Relaxed structures: K4PtP2

In K4PtP2, every Pt atom was replaced by Ni, Cu or Pd. Each began in the structure of K4PtP2, and the atoms and the lattice relaxed within its symmetry.

K4PtP2 (R-3m), relaxed in PBEsol (VASP):
{"group": "R-3m", "cell": {"a": 5.495, "c": 26.393}, "sites": [["K", "6c", 0, 0, 0.209], ["K", "6c", 0, 0, 0.3729], ["P", "6c", 0, 0, 0.0845], ["Pt", "3a", 0, 0, 0]]}

K4NiP2 (R-3m), spin-polarized, not the ground state, relaxed in PBEsol (VASP):
{"group": "R-3m", "cell": {"a": 5.494, "c": 25.687}, "sites": [["K", "6c", 0, 0, 0.2098], ["K", "6c", 0, 0, 0.3736], ["Ni", "3a", 0, 0, 0], ["P", "6c", 0, 0, 0.082]]}

K4CuP2 (R-3m), spin-polarized, relaxed in r2SCAN (VASP):
{"group": "R-3m", "cell": {"a": 5.541, "c": 26.235}, "sites": [["Cu", "3a", 0, 0, 0], ["K", "6c", 0, 0, 0.2077], ["K", "6c", 0, 0, 0.3769], ["P", "6c", 0, 0, 0.0819]]}

K4PdP2 (R-3m), relaxed in PBEsol (VASP):
{"group": "R-3m", "cell": {"a": 5.489, "c": 26.56}, "sites": [["K", "6c", 0, 0, 0.2087], ["K", "6c", 0, 0, 0.3744], ["P", "6c", 0, 0, 0.0843], ["Pd", "3a", 0, 0, 0]]}

K4NiP2 (R-3m), held on the lattice of K4PtP2, spin-polarized, relaxed in r2SCAN (VASP):
{"group": "R-3m", "cell": {"a": 5.542, "c": 26.589}, "sites": [["K", "6c", 0, 0, 0.2093], ["K", "6c", 0, 0, 0.373], ["Ni", "3a", 0, 0, 0], ["P", "6c", 0, 0, 0.0799]]}

K4NiP2 (R-3m), held on the lattice of K4PtP2, spin-polarized, relaxed in PBEsol (VASP):
{"group": "R-3m", "cell": {"a": 5.495, "c": 26.393}, "sites": [["K", "6c", 0, 0, 0.2094], ["K", "6c", 0, 0, 0.3725], ["Ni", "3a", 0, 0, 0], ["P", "6c", 0, 0, 0.0802]]}
